Relaxed structures from a DFT study of Ga on Sb's site in Sb2Se3 (Pnma)

They can include metastable forms and reference structures, such as a clean host or a free molecule. Learned potentials proposed many of the starting structures, and made any amorphous part.

A periodic cell (GaSb23Se36, charge -2), relaxed in r2SCAN+rVV10:
60
Lattice="0 0 -11.609 0 -11.9659 0 -12.0115 0 0" pbc="T T T"
Sb -4.255 -8.953 -11.155
Sb -4.313 -4.979 -11.182
Sb -4.25 -0.998 -11.16
Se -10.425 -8.929 -11.051
Se -10.407 -1.135 -11.078
Se -10.457 -5.028 -10.999
Se -6.66 -8.984 -10.104
Se -6.666 -4.985 -10.074
Se -6.653 -0.999 -10.112
Ga -11.768 -11.009 -9.662
Sb -11.617 -7.047 -9.718
Sb -11.614 -2.986 -9.735
Se -3.482 -2.986 -9.354
Se -3.474 -10.968 -9.349
Se -3.485 -6.975 -9.35
Se -9.467 -10.973 -8.064
Se -9.495 -2.993 -8.058
Se -9.495 -6.992 -8.048
Sb -5.661 -10.944 -7.785
Sb -5.654 -6.942 -7.778
Sb -5.645 -2.969 -7.776
Se -0.653 -8.964 -7.256
Se -0.648 -4.965 -7.266
Se -0.663 -0.979 -7.255
Se -4.472 -8.942 -6.433
Se -4.459 -4.953 -6.431
Se -4.467 -0.959 -6.423
Sb -10.233 -9.047 -6.319
Sb -10.239 -0.95 -6.327
Sb -10.295 -5.001 -6.222
Sb -1.722 -6.989 -5.412
Sb -1.718 -2.917 -5.394
Sb -1.705 -10.939 -5.343
Se -7.529 -7.027 -5.157
Se -7.52 -3.027 -5.158
Se -7.489 -11.013 -5.144
Se -11.332 -10.965 -4.309
Se -11.381 -6.959 -4.292
Se -11.38 -3.001 -4.274
Sb -6.329 -9.005 -3.795
Sb -6.39 -5.021 -3.759
Sb -6.315 -1.043 -3.797
Se -2.498 -8.945 -3.558
Se -2.558 -4.973 -3.58
Se -2.488 -0.976 -3.546
Se -8.519 -8.988 -2.251
Se -8.513 -1.01 -2.256
Se -8.582 -5 -2.246
Sb -0.397 -4.968 -2.11
Sb -0.345 -8.954 -1.927
Sb -0.323 -0.961 -1.93
Se -5.374 -10.969 -1.473
Se -5.404 -6.981 -1.462
Se -5.397 -3.006 -1.481
Se -1.566 -10.927 -0.639
Se -1.544 -6.962 -0.61
Se -1.528 -2.941 -0.624
Sb -7.759 -10.992 -0.418
Sb -7.84 -7.044 -0.41
Sb -7.833 -2.968 -0.415

A periodic cell (GaSb23Se36), relaxed in r2SCAN+rVV10:
60
Lattice="0 0 -11.609 0 -11.9659 0 -12.0115 0 0" pbc="T T T"
Sb -4.223 -8.943 -11.156
Sb -4.257 -4.962 -11.198
Sb -4.228 -0.978 -11.159
Se -10.329 -1.216 -11.058
Se -10.302 -8.828 -11.04
Se -10.504 -5.026 -10.895
Ga -11.174 -10.987 -10.344
Se -6.616 -8.964 -10.135
Se -6.627 -4.98 -10.123
Se -6.622 -0.994 -10.138
Sb -11.728 -2.993 -9.658
Sb -11.72 -7.032 -9.641
Se -3.449 -6.962 -9.359
Se -3.448 -2.976 -9.364
Se -3.461 -10.954 -9.35
Se -9.89 -10.984 -8.196
Se -9.578 -6.983 -7.998
Se -9.586 -3.013 -8.013
Sb -5.651 -10.926 -7.83
Sb -5.625 -6.933 -7.791
Sb -5.623 -2.961 -7.791
Se -0.802 -8.963 -7.214
Se -0.735 -4.99 -7.166
Se -0.803 -1.008 -7.205
Se -4.473 -8.941 -6.433
Se -4.448 -4.942 -6.422
Se -4.478 -0.942 -6.435
Sb -10.402 -9.03 -6.289
Sb -10.4 -0.985 -6.305
Sb -10.317 -5.01 -6.227
Sb -1.818 -10.957 -5.254
Sb -1.78 -7.017 -5.305
Sb -1.787 -2.942 -5.302
Se -7.589 -10.999 -5.233
Se -7.543 -7.009 -5.207
Se -7.544 -3.02 -5.208
Se -11.424 -10.97 -4.256
Se -11.402 -7.03 -4.243
Se -11.411 -2.952 -4.234
Sb -6.368 -9.013 -3.892
Sb -6.368 -1.009 -3.888
Sb -6.381 -5.008 -3.827
Se -2.518 -4.981 -3.459
Se -2.537 -9.02 -3.385
Se -2.533 -0.934 -3.384
Se -8.513 -8.975 -2.281
Se -8.557 -4.99 -2.267
Se -8.514 -0.997 -2.275
Sb -0.282 -8.919 -1.972
Sb -0.351 -4.982 -1.967
Sb -0.264 -1.044 -2.002
Se -5.312 -10.96 -1.533
Se -5.317 -6.966 -1.529
Se -5.323 -2.989 -1.533
Se -1.5 -6.971 -0.57
Se -1.49 -2.968 -0.589
Sb -7.676 -10.971 -0.487
Sb -7.706 -6.99 -0.49
Sb -7.708 -2.988 -0.481
Se -1.198 -10.961 -0.255

A periodic cell (GaSb23Se36, charge -1, atomic moments summing to 0.6 μB), relaxed in r2SCAN+rVV10:
60
Lattice="0 0 -11.609 0 -11.9659 0 -12.0115 0 0" pbc="T T T"
Sb -4.255 -8.959 -11.158
Sb -4.283 -4.973 -11.17
Sb -4.254 -0.982 -11.16
Se -10.436 -8.956 -11.01
Se -10.487 -5.032 -10.982
Se -10.439 -1.102 -11.027
Se -6.652 -8.976 -10.109
Se -6.65 -4.985 -10.087
Se -6.65 -0.999 -10.113
Ga -11.399 -11.003 -9.808
Sb -11.66 -7.042 -9.661
Sb -11.666 -2.998 -9.682
Se -3.472 -2.981 -9.352
Se -3.493 -10.962 -9.349
Se -3.474 -6.977 -9.349
Se -9.498 -10.974 -8.058
Se -9.521 -3.011 -8.057
Se -9.516 -6.984 -8.045
Sb -5.669 -10.937 -7.788
Sb -5.641 -6.942 -7.776
Sb -5.638 -2.962 -7.774
Se -0.666 -8.982 -7.291
Se -0.669 -4.979 -7.257
Se -0.665 -0.963 -7.297
Se -4.48 -8.945 -6.425
Se -4.464 -4.947 -6.422
Se -4.479 -0.948 -6.418
Sb -10.281 -9.024 -6.288
Sb -10.28 -0.981 -6.303
Sb -10.29 -5.002 -6.234
Sb -1.727 -6.992 -5.401
Sb -1.724 -2.93 -5.399
Sb -1.737 -10.947 -5.341
Se -7.536 -11.01 -5.158
Se -7.544 -7.019 -5.175
Se -7.539 -3.032 -5.176
Se -11.357 -10.97 -4.315
Se -11.38 -6.985 -4.298
Se -11.38 -2.986 -4.297
Sb -6.366 -9.004 -3.812
Sb -6.391 -5.019 -3.79
Sb -6.357 -1.036 -3.815
Se -2.533 -4.963 -3.586
Se -2.526 -8.973 -3.54
Se -2.507 -0.963 -3.53
Se -8.536 -8.981 -2.245
Se -8.57 -4.997 -2.245
Se -8.532 -1.011 -2.248
Sb -0.377 -4.964 -2.069
Sb -0.34 -0.964 -1.951
Sb -0.372 -8.962 -1.947
Se -5.369 -10.969 -1.49
Se -5.384 -6.975 -1.48
Se -5.381 -3.003 -1.489
Se -1.539 -6.952 -0.62
Se -1.528 -2.953 -0.631
Se -1.479 -10.949 -0.513
Sb -7.747 -10.986 -0.429
Sb -7.787 -7.011 -0.426
Sb -7.783 -2.991 -0.428

A periodic cell (GaSb23Se36, charge -2), relaxed in r2SCAN+rVV10:
60
Lattice="0 0 -11.609 0 -11.9659 0 -12.0115 0 0" pbc="T T T"
Sb -4.379 -9.042 -11.295
Sb -4.376 -0.919 -11.28
Sb -4.202 -4.977 -11.083
Se -10.469 -5.029 -10.961
Se -10.426 -9.012 -10.929
Se -10.417 -1.043 -10.924
Se -6.579 -4.986 -10.057
Se -6.632 -8.93 -10.037
Se -6.636 -1.026 -10.036
Sb -11.697 -3.019 -9.659
Sb -11.651 -11.005 -9.631
Sb -11.7 -7.019 -9.648
Se -3.455 -10.962 -9.439
Se -3.363 -6.977 -9.396
Se -3.384 -2.987 -9.381
Se -9.529 -6.982 -8.056
Se -9.529 -3.016 -8.056
Se -9.492 -10.977 -8.041
Sb -5.533 -6.982 -7.865
Sb -5.556 -2.95 -7.856
Sb -5.559 -10.95 -7.826
Se -0.645 -8.967 -7.277
Se -0.642 -0.987 -7.282
Se -0.651 -4.974 -7.245
Se -4.419 -8.972 -6.426
Se -4.432 -4.951 -6.386
Se -4.419 -0.951 -6.432
Sb -10.256 -8.986 -6.243
Sb -10.25 -4.999 -6.239
Sb -10.258 -1.016 -6.247
Sb -1.758 -10.941 -5.352
Sb -1.749 -6.942 -5.371
Sb -1.746 -2.981 -5.376
Se -7.527 -7.019 -5.253
Se -7.598 -11.001 -5.161
Se -7.536 -3.029 -5.245
Se -11.357 -10.967 -4.316
Se -11.364 -6.989 -4.309
Se -11.363 -2.977 -4.314
Sb -6.382 -5.018 -3.93
Sb -6.506 -9.007 -3.723
Sb -6.501 -1.018 -3.728
Se -2.482 -8.954 -3.536
Se -2.47 -4.965 -3.543
Se -2.481 -0.979 -3.537
Se -8.55 -4.989 -2.272
Se -8.648 -8.941 -2.226
Se -8.628 -1.044 -2.227
Sb -0.293 -8.938 -2.008
Sb -0.281 -4.948 -2
Sb -0.297 -0.96 -2.01
Se -5.404 -6.988 -1.533
Se -5.396 -2.989 -1.527
Se -5.487 -10.968 -1.426
Se -1.487 -6.931 -0.656
Se -1.462 -10.925 -0.621
Se -1.485 -2.952 -0.648
Sb -7.787 -7.025 -0.497
Sb -7.782 -2.968 -0.499
Ga -7.987 -10.97 -0.226

A periodic cell (GaSb23Se36), relaxed in r2SCAN+rVV10:
60
Lattice="0 0 -11.609 0 -11.9659 0 -12.0115 0 0" pbc="T T T"
Sb -4.292 -0.911 -11.276
Sb -4.204 -8.926 -11.151
Sb -4.284 -4.9 -11.156
Se -10.499 -5.03 -10.96
Se -10.472 -1.061 -10.962
Se -10.46 -9.015 -10.938
Se -6.817 -0.642 -10.49
Se -6.582 -8.982 -10.071
Se -6.661 -4.987 -10.08
Sb -11.66 -11.015 -9.618
Sb -11.687 -7.031 -9.626
Sb -11.707 -3.027 -9.632
Se -3.461 -10.991 -9.365
Se -3.595 -2.874 -9.38
Se -3.442 -6.949 -9.335
Se -9.498 -10.992 -8.031
Se -9.521 -6.998 -8.038
Se -9.546 -3.011 -8.047
Sb -5.662 -7.001 -7.895
Sb -5.619 -10.93 -7.771
Sb -5.717 -2.981 -7.715
Se -0.654 -8.984 -7.272
Se -0.658 -4.992 -7.265
Se -0.658 -0.998 -7.268
Se -4.527 -4.929 -6.457
Se -4.492 -8.961 -6.42
Se -4.475 -0.986 -6.389
Sb -10.276 -8.995 -6.24
Sb -10.28 -5.009 -6.234
Sb -10.281 -1.022 -6.24
Sb -1.752 -6.971 -5.359
Sb -1.739 -10.959 -5.334
Sb -1.748 -2.984 -5.345
Se -7.513 -11.023 -5.168
Se -7.578 -3.068 -5.188
Se -7.648 -7.099 -5.069
Se -11.37 -10.975 -4.286
Se -11.386 -6.983 -4.311
Se -11.377 -3.013 -4.291
Sb -6.305 -1.081 -3.923
Sb -6.46 -5.088 -3.776
Sb -6.369 -9.049 -3.742
Se -2.478 -8.957 -3.535
Se -2.539 -4.983 -3.543
Se -2.473 -1.003 -3.532
Se -8.498 -0.991 -2.261
Se -8.581 -5.041 -2.193
Se -8.409 -9.292 -1.951
Sb -0.318 -8.939 -1.962
Sb -0.374 -4.958 -1.984
Sb -0.304 -0.982 -1.969
Se -5.03 -10.961 -1.734
Se -5.379 -3.023 -1.491
Se -5.365 -6.985 -1.447
Ga -7.259 -11.263 -0.958
Se -1.467 -10.941 -0.599
Se -1.546 -6.956 -0.613
Se -1.547 -2.953 -0.619
Sb -7.799 -2.991 -0.49
Sb -7.69 -7.092 -0.272

A periodic cell (GaSb23Se36, charge -1, atomic moments summing to 0.6 μB), relaxed in r2SCAN+rVV10:
60
Lattice="0 0 -11.609 0 -11.9659 0 -12.0115 0 0" pbc="T T T"
Sb -4.292 -8.996 -11.249
Sb -4.285 -0.95 -11.237
Sb -4.267 -4.967 -11.106
Se -10.457 -9.011 -10.951
Se -10.503 -5.032 -10.961
Se -10.465 -1.057 -10.945
Se -6.673 -9.058 -10.194
Se -6.666 -0.898 -10.194
Se -6.647 -4.984 -10.071
Sb -11.661 -11.009 -9.626
Sb -11.698 -7.031 -9.635
Sb -11.707 -3.025 -9.628
Se -3.457 -10.957 -9.391
Se -3.452 -6.973 -9.358
Se -3.472 -2.979 -9.347
Se -9.504 -10.985 -8.037
Se -9.537 -6.994 -8.045
Se -9.54 -3.016 -8.046
Sb -5.6 -10.941 -7.798
Sb -5.629 -6.98 -7.836
Sb -5.653 -2.942 -7.816
Se -0.657 -8.98 -7.27
Se -0.662 -4.99 -7.263
Se -0.658 -0.993 -7.277
Se -4.461 -8.949 -6.42
Se -4.534 -4.949 -6.431
Se -4.47 -0.963 -6.418
Sb -10.275 -8.996 -6.236
Sb -10.278 -5.007 -6.234
Sb -10.28 -1.021 -6.237
Sb -1.763 -6.959 -5.357
Sb -1.764 -2.976 -5.356
Sb -1.757 -10.948 -5.35
Se -7.572 -10.993 -5.171
Se -7.591 -7.021 -5.177
Se -7.601 -3.004 -5.173
Se -11.379 -10.974 -4.303
Se -11.388 -6.986 -4.306
Se -11.387 -2.993 -4.307
Sb -6.436 -9.007 -3.768
Sb -6.453 -5.009 -3.831
Sb -6.441 -1.009 -3.77
Se -2.493 -8.96 -3.535
Se -2.526 -4.972 -3.544
Se -2.492 -0.989 -3.536
Se -8.583 -4.984 -2.225
Se -8.526 -9.081 -2.14
Se -8.524 -0.889 -2.13
Sb -0.314 -8.936 -1.984
Sb -0.349 -4.956 -1.983
Sb -0.316 -0.974 -1.982
Se -5.194 -10.962 -1.575
Se -5.39 -6.973 -1.502
Se -5.386 -2.988 -1.496
Ga -7.465 -10.969 -0.562
Se -1.474 -10.933 -0.612
Se -1.538 -6.949 -0.636
Se -1.537 -2.954 -0.632
Sb -7.764 -7.046 -0.433
Sb -7.759 -2.931 -0.431

A periodic cell (GaSb23Se36), relaxed in r2SCAN+rVV10:
60
Lattice="0 0 -11.609 0 -11.9659 0 -12.0115 0 0" pbc="T T T"
Sb -4.242 -8.966 -11.252
Sb -4.233 -0.95 -11.265
Sb -4.311 -4.957 -11.144
Se -10.459 -9.028 -10.952
Se -10.517 -5.05 -10.963
Se -10.475 -1.08 -10.945
Se -6.73 -9.169 -10.377
Se -6.703 -0.769 -10.361
Se -6.676 -4.967 -10.062
Sb -11.658 -11.024 -9.611
Sb -11.701 -7.048 -9.635
Sb -11.712 -3.043 -9.621
Se -3.461 -10.943 -9.399
Se -3.547 -7.008 -9.363
Se -3.549 -2.924 -9.359
Se -9.499 -11.005 -8.032
Se -9.54 -7.013 -8.043
Se -9.543 -3.033 -8.044
Sb -5.612 -10.925 -7.787
Sb -5.701 -6.951 -7.787
Sb -5.704 -2.933 -7.79
Se -0.659 -9.003 -7.269
Se -0.666 -5.01 -7.273
Se -0.665 -1.013 -7.275
Se -4.566 -4.937 -6.47
Se -4.476 -8.928 -6.413
Se -4.479 -0.946 -6.414
Sb -10.281 -9.013 -6.238
Sb -10.291 -5.033 -6.238
Sb -10.287 -1.048 -6.24
Sb -1.753 -2.99 -5.351
Sb -1.744 -10.973 -5.336
Sb -1.755 -6.987 -5.349
Se -7.534 -10.971 -5.181
Se -7.602 -7.016 -5.13
Se -7.624 -2.941 -5.12
Se -11.376 -10.991 -4.284
Se -11.385 -6.997 -4.302
Se -11.387 -3.022 -4.302
Sb -6.365 -8.99 -3.807
Sb -6.376 -0.979 -3.803
Sb -6.492 -4.981 -3.747
Se -2.475 -8.973 -3.534
Se -2.55 -4.992 -3.545
Se -2.474 -1.015 -3.531
Se -8.624 -4.964 -2.211
Se -8.445 -9.154 -2.086
Sb -0.305 -8.95 -1.97
Sb -0.385 -4.976 -1.975
Sb -0.303 -0.998 -1.967
Se -8.447 -0.756 -2.04
Se -5.016 -10.944 -1.701
Se -5.393 -6.934 -1.495
Se -5.388 -2.99 -1.487
Ga -7.192 -10.932 -0.709
Se -1.452 -10.952 -0.604
Se -1.557 -6.975 -0.618
Se -1.554 -2.964 -0.618
Sb -7.778 -7.03 -0.422
Sb -7.763 -2.888 -0.393

A periodic cell (GaSb23Se36), relaxed in r2SCAN+rVV10:
60
Lattice="0 0 -11.609 0 -11.9659 0 -12.0115 0 0" pbc="T T T"
Sb -4.301 -8.935 -11.264
Sb -4.243 -0.934 -11.209
Sb -4.32 -4.947 -11.147
Se -10.477 -9.094 -10.974
Se -10.538 -5.113 -10.974
Se -10.507 -1.141 -10.947
Se -6.823 -9.212 -10.453
Se -6.648 -0.843 -10.196
Se -6.694 -4.928 -10.072
Sb -11.679 -11.082 -9.617
Sb -11.717 -7.118 -9.645
Sb -11.732 -3.111 -9.623
Se -3.487 -10.89 -9.393
Se -3.602 -7.005 -9.377
Se -3.52 -2.932 -9.345
Se -9.556 -7.077 -8.056
Se -9.555 -3.096 -8.052
Se -9.518 -11.063 -8.039
Sb -5.636 -10.9 -7.784
Sb -5.717 -2.885 -7.85
Sb -5.739 -6.902 -7.731
Se -0.675 -9.063 -7.277
Se -0.684 -5.07 -7.281
Se -0.684 -1.074 -7.288
Se -4.571 -4.91 -6.466
Se -4.489 -8.878 -6.407
Se -4.508 -0.904 -6.427
Sb -10.299 -9.089 -6.246
Sb -10.307 -5.109 -6.247
Sb -10.307 -1.125 -6.25
Sb -1.773 -3.067 -5.362
Sb -1.756 -11.046 -5.337
Sb -1.765 -7.058 -5.349
Se -7.554 -10.92 -5.176
Se -7.593 -6.926 -5.18
Se -7.664 -2.877 -5.09
Se -11.385 -11.05 -4.291
Se -11.395 -7.054 -4.298
Se -11.404 -3.081 -4.319
Sb -6.352 -8.914 -3.879
Sb -6.405 -0.919 -3.758
Sb -6.507 -4.902 -3.747
Se -2.563 -5.052 -3.553
Se -2.493 -9.032 -3.542
Se -2.504 -1.075 -3.539
Se -8.504 -8.994 -2.221
Se -8.638 -4.899 -2.205
Sb -0.325 -9.012 -1.976
Sb -0.4 -5.034 -1.982
Sb -0.335 -1.056 -1.971
Se -8.452 -0.649 -1.953
Se -5.052 -10.915 -1.722
Se -5.415 -6.889 -1.499
Se -5.404 -2.937 -1.472
Ga -7.262 -10.7 -0.854
Se -1.483 -11.01 -0.611
Se -1.577 -7.033 -0.63
Se -1.577 -3.022 -0.624
Sb -7.825 -6.945 -0.478
Sb -7.736 -2.816 -0.298

A periodic cell (GaSb47Se72, charge -1, atomic moments summing to 0.6 μB), relaxed in r2SCAN+rVV10:
120
Lattice="0 11.9659 11.609 0 11.9659 -11.609 -12.0115 0 11.609" pbc="T T T"
Se -0.638 10.973 -7.303
Se -0.641 14.956 -7.301
Sb -1.744 8.978 -5.375
Sb -1.745 12.967 -5.364
Sb -6.379 10.958 -3.829
Se -2.531 6.985 -3.566
Se -2.516 10.971 -3.559
Se -2.519 14.955 -3.557
Se -8.537 10.968 -2.249
Sb -0.344 2.997 -2.006
Sb -0.36 6.978 -1.996
Sb -0.346 10.967 -1.986
Sb -0.346 14.953 -1.986
Sb -0.361 18.942 -1.996
Se -5.371 8.973 -1.503
Se -5.372 12.967 -1.5
Se -5.373 16.963 -1.504
Se -1.538 4.985 -0.642
Se -1.536 8.977 -0.633
Se -1.528 12.962 -0.627
Se -1.535 16.946 -0.633
Se -1.538 20.942 -0.641
Sb -7.749 8.939 -0.456
Sb -7.748 12.962 -0.443
Sb -4.269 10.97 0.442
Sb -4.271 14.974 0.44
Sb -4.264 6.97 0.454
Sb -4.265 18.977 0.45
Se -10.471 10.964 0.623
Se -6.643 6.972 1.503
Se -6.648 10.968 1.491
Se -6.65 14.966 1.491
Sb -11.651 12.968 1.97
Se -3.476 4.982 2.225
Se -3.48 8.979 2.247
Se -3.477 12.969 2.24
Se -3.479 16.957 2.244
Se -3.48 20.956 2.224
Se -9.489 8.974 3.548
Se -9.49 16.955 3.549
Se -9.485 12.967 3.551
Sb -5.64 4.973 3.762
Sb -5.651 8.984 3.821
Sb -5.637 12.978 3.826
Sb -5.647 16.972 3.819
Sb -5.645 20.983 3.763
Se -0.643 6.973 4.312
Se -0.641 10.97 4.309
Se -0.641 14.957 4.31
Se -0.64 18.954 4.31
Se -4.463 2.994 5.16
Se -4.496 6.973 5.167
Se -4.472 10.978 5.183
Se -4.472 14.97 5.185
Se -4.495 18.976 5.165
Se -4.464 22.952 5.16
Sb -10.265 6.984 5.356
Sb -10.266 10.97 5.356
Sb -10.269 14.958 5.358
Sb -10.266 18.943 5.356
Sb -1.75 4.987 6.236
Sb -1.753 8.976 6.236
Sb -1.756 12.967 6.239
Sb -1.754 16.956 6.234
Se -7.545 0.995 6.421
Se -7.553 4.971 6.414
Se -7.561 8.973 6.426
Se -7.555 12.961 6.43
Se -7.56 16.948 6.424
Se -7.553 20.949 6.412
Se -11.38 4.993 7.284
Se -11.373 8.981 7.29
Se -11.369 12.964 7.291
Se -11.378 16.948 7.291
Sb -6.379 2.987 7.783
Sb -6.4 6.976 7.776
Sb -6.408 10.978 7.834
Sb -6.406 14.936 7.834
Sb -6.399 18.936 7.775
Se -2.532 6.978 8.044
Se -2.521 10.966 8.047
Se -2.521 14.964 8.046
Se -8.538 2.997 9.36
Se -8.548 7.007 9.36
Se -8.511 11.067 9.442
Se -8.51 14.861 9.444
Se -8.547 18.925 9.36
Sb -0.344 10.962 9.605
Se -5.21 12.969 10.019
Se -5.381 8.986 10.102
Se -5.381 16.95 10.102
Ga -7.483 12.961 11.021
Se -1.5 12.965 10.974
Sb -7.752 5.018 11.152
Sb -7.758 9.067 11.171
Sb -7.76 16.859 11.17
Sb -4.288 11.025 11.961
Sb -4.294 14.92 11.96
Se -10.47 3.001 12.23
Se -10.48 6.986 12.229
Se -10.455 10.964 12.237
Se -10.453 14.962 12.234
Se -10.48 18.945 12.229
Se -6.67 11.062 13.011
Se -6.672 14.876 13.018
Se -6.644 6.996 13.11
Sb -11.659 4.995 13.587
Sb -11.665 8.988 13.578
Sb -11.635 12.966 13.581
Sb -11.659 16.944 13.579
Sb -11.66 20.939 13.59
Se -3.478 12.97 13.814
Se -9.495 8.975 15.155
Se -9.477 12.963 15.164
Se -9.492 16.952 15.156
Sb -5.625 12.977 15.394
Sb -10.266 10.966 16.964
Sb -10.266 14.958 16.965
Se -11.379 8.971 18.895
Se -11.38 12.965 18.897

A periodic cell (GaSb47Se72, charge -2), relaxed in r2SCAN+rVV10:
120
Lattice="0 11.9659 11.609 0 11.9659 -11.609 -12.0115 0 11.609" pbc="T T T"
Se -0.685 10.967 -7.283
Se -0.686 14.957 -7.281
Sb -1.79 8.961 -5.371
Sb -1.805 12.962 -5.343
Sb -6.411 10.96 -3.807
Se -2.558 6.978 -3.533
Se -2.564 10.97 -3.534
Se -2.562 14.952 -3.532
Se -8.575 10.961 -2.232
Sb -0.378 2.989 -1.987
Sb -0.375 6.967 -1.982
Sb -0.382 10.965 -1.988
Sb -0.381 14.951 -1.987
Sb -0.374 18.945 -1.976
Se -5.391 8.975 -1.507
Se -5.405 12.963 -1.497
Se -5.393 16.949 -1.506
Se -1.562 4.987 -0.622
Se -1.553 8.974 -0.621
Se -1.549 12.959 -0.608
Se -1.556 16.946 -0.622
Se -1.565 20.933 -0.62
Sb -7.754 8.945 -0.444
Sb -7.774 12.959 -0.422
Sb -4.299 10.958 0.441
Sb -4.3 14.976 0.44
Sb -4.26 6.963 0.526
Sb -4.267 18.972 0.52
Se -10.506 10.964 0.658
Se -6.651 6.995 1.537
Se -6.675 10.974 1.489
Se -6.676 14.954 1.487
Sb -11.697 12.968 1.992
Se -3.506 12.964 2.241
Se -3.45 5.023 2.263
Se -3.485 8.996 2.267
Se -3.486 16.934 2.264
Se -3.454 20.908 2.261
Se -9.528 8.97 3.574
Se -9.526 12.963 3.572
Se -9.526 16.954 3.574
Sb -5.647 4.955 3.707
Sb -5.65 20.975 3.711
Sb -5.639 12.968 3.85
Sb -5.662 8.975 3.87
Sb -5.658 16.957 3.87
Se -0.681 10.971 4.334
Se -0.68 14.951 4.333
Se -0.686 18.952 4.349
Se -0.688 6.969 4.35
Se -4.494 2.998 5.167
Se -4.496 7.014 5.216
Se -4.479 10.991 5.211
Se -4.474 14.938 5.212
Se -4.495 18.915 5.216
Se -4.496 22.932 5.164
Sb -10.302 6.979 5.386
Sb -10.312 10.975 5.385
Sb -10.311 14.953 5.385
Sb -10.302 18.949 5.383
Sb -1.784 4.992 6.24
Sb -1.794 8.967 6.274
Sb -1.786 12.959 6.269
Sb -1.793 16.952 6.271
Se -7.589 0.995 6.442
Se -7.595 4.978 6.436
Se -7.56 8.962 6.402
Se -7.556 16.957 6.404
Se -7.595 20.942 6.438
Se -7.62 12.961 6.463
Se -11.41 4.984 7.323
Se -11.42 8.985 7.313
Se -11.417 12.962 7.309
Se -11.418 16.939 7.319
Sb -6.392 6.966 7.747
Sb -6.412 2.989 7.799
Sb -6.394 18.947 7.752
Sb -6.496 10.97 7.885
Sb -6.495 14.942 7.894
Se -2.556 6.978 8.079
Se -2.565 10.967 8.086
Se -2.564 14.955 8.085
Se -8.574 2.995 9.377
Se -8.566 6.989 9.356
Se -8.633 10.944 9.379
Se -8.634 14.976 9.382
Se -8.565 18.935 9.36
Sb -0.381 10.959 9.626
Se -5.419 8.993 10.114
Se -5.422 16.931 10.114
Se -5.453 12.965 10.212
Se -1.534 12.961 11.006
Sb -7.823 9.039 11.115
Sb -7.824 16.878 11.12
Sb -7.758 5.01 11.162
Ga -7.984 12.953 11.358
Sb -4.391 11.063 11.946
Sb -4.391 14.864 11.939
Se -10.503 3 12.266
Se -10.508 6.981 12.258
Se -10.476 10.963 12.276
Se -10.476 14.96 12.278
Se -10.51 18.943 12.259
Se -6.654 6.965 13.145
Se -6.658 10.932 13.203
Se -6.657 14.998 13.202
Sb -11.697 4.994 13.614
Sb -11.711 8.984 13.581
Sb -11.676 12.965 13.609
Sb -11.708 16.943 13.587
Sb -11.698 20.938 13.614
Se -3.502 12.964 13.824
Se -9.538 8.965 15.177
Se -9.51 12.962 15.185
Se -9.537 16.957 15.178
Sb -5.652 12.969 15.381
Sb -10.304 10.962 16.982
Sb -10.303 14.957 16.983
Se -11.409 8.973 18.931
Se -11.406 12.961 18.932
